Zr3WSSe7 (Pm)

Zr3WSSe7 was modelled from Mo4SSe7 (Pm; itself made from MoSe2 by substitution) by replacing 25% of the Mo by W in an ordered pattern, then replacing Mo by Zr.

How was it computed?
r2SCAN+rVV10: meta-GGA DFT (our DFT code), gave the structure
rVV10: plane-wave DFT (our DFT code), relaxed for itself
mTASK: meta-GGA DFT (VASP), at the r2SCAN+rVV10 geometry

Computing times, on virtual CPUs of a shared AMD EPYC server
Method | k-points | One run
r2SCAN+rVV10 (our DFT code) | 6×10×3 | 2.5 min on 2 CPUs
r2SCAN+rVV10 (VASP) | 6×10×3 | not given
rVV10 (our DFT code) | 6×10×3 | 2.6 min on 1 CPU
r2SCAN (our DFT code) | 6×10×3 | 1.9 min on 2 CPUs
mTASK (VASP) | 6×10×3 | not given
One run is the wall time to compute the 12-atom cell from scratch, at fixed geometry with those k-points, plus any analysis of its bands, orbitals and charges, which differs between methods.

The formation energy's elemental references include the S8 molecule. mTASK is a more strongly nonlocal form of the meta-GGA TASK, made for the gaps of low-dimensional materials. The density of states is a broadened average over interpolated bands, and can be 20% or more from the value at the Fermi level itself.

Where are the atoms?
data_Zr3WSSe7
_symmetry_space_group_name_H-M 'Pm'
_symmetry_Int_Tables_number 6
_cell_length_a 6.226
_cell_length_b 3.56
_cell_length_c 12.93
_cell_angle_alpha 90
_cell_angle_beta 90.28
_cell_angle_gamma 90
loop_
_atom_site_label
_atom_site_fract_x
_atom_site_fract_y
_atom_site_fract_z
S1 0.6588 0.5 0.1264
Se1 0.8211 0 0.8739
Se2 0.6686 0.5 0.3794
Se3 0.8191 0 0.6284
Se4 0.3522 0.5 0.8831
Se5 0.1588 0 0.3793
Se6 0.3486 0.5 0.6192
Se7 0.1663 0 0.1163
W1 0.6577 0.5 0.7509
Zr1 0.8278 0 0.2404
Zr2 0.1879 0 0.7512
Zr3 0.3331 0.5 0.2515

What does the calculation predict?
Property | Method and value
Formation energy (eV/atom) | r2SCAN+rVV10 gives −1.170, rVV10 gives −0.974
Volume per atom (Å³) | r2SCAN+rVV10 gives 23.88, rVV10 gives 24.34
Density of states within 0.4 eV of E_F (states/eV per atom) | r2SCAN+rVV10 gives 0.36, rVV10 gives 0.47, mTASK gives 0.23

It has no band gap in r2SCAN+rVV10, and the states at the Fermi level are mainly W d, Se p and Zr d. The tight-binding model GFN1-xTB disagrees on the density of states within 0.4 eV of E_F, giving 0.68 states/eV per atom.